Computed properties of Hf3Ta3C4 (P3m1)

Hf3Ta3C4 was built from Hf3Ti3C4 (P3m1; itself made from Ti3C2 by substitution) by replacing Ti by Ta.

VASP relaxed the cell in r2SCAN, with PBE PAW potentials (C, Hf_pv, Ta_pv), a 520 eV cutoff, Gaussian smearing of 0.1 eV. A copy was also relaxed with PBEsol (VASP) and the machine-learned potential MACE-MPA-0.

Computing times, on virtual CPUs of a shared server
Method | k-points | One run
r2SCAN (VASP) | 11×11×2 | not given
r2SCAN (GPAW) | 11×11×2 | 4 min on 6 CPUs
PBEsol (VASP) | 11×11×2 | not given
r2SCAN+rVV10 (VASP) | 11×11×2 | not given
MACE-MPA-0 | n/a | under 1 s on 1 CPU
One run is the wall time to compute the 10-atom cell from scratch, at fixed geometry with those k-points, plus any analysis of its bands, orbitals and charges, which differs between methods.

A machine-learned potential finds that this structure, once disturbed, distorts and gains at least 137 meV per atom. The density of states is a broadened average over interpolated bands, and can be 20% or more from the value at the Fermi level itself. The formation energy's elemental references include diamond-cubic C.

Trigonal, P3m1 (No. 156), with a = 3.224 Å, c = 15.765 Å
C 1c (2/3, 1/3, 0.9188), 1b (1/3, 2/3, 0.4092), 1c (2/3, 1/3, 0.5754), 1b (1/3, 2/3, 0.0965)
Ta 1c (2/3, 1/3, 0.3411), 1c (2/3, 1/3, 0.1648), 1a (0, 0, 0.4929)
Hf 1b (1/3, 2/3, 0.8445), 1b (1/3, 2/3, 0.6505), 1a (0, 0, 0.0063)

Property | r2SCAN | PBEsol | MACE-MPA-0
Formation energy (eV/atom) | −0.664 | −0.591 | −0.604
Volume per atom (Å³) | 14.19 | 13.91 | 14.14
Density of states at E_F (states/eV per atom) | 0.41 | 0.47 | n/a

It has no band gap in r2SCAN, and the states at the Fermi level are mainly Ta d and Hf d.

At 0 K, MACE-MPA-0 finds it unstable, with imaginary vibration at the zone centre (down to 49i cm⁻¹).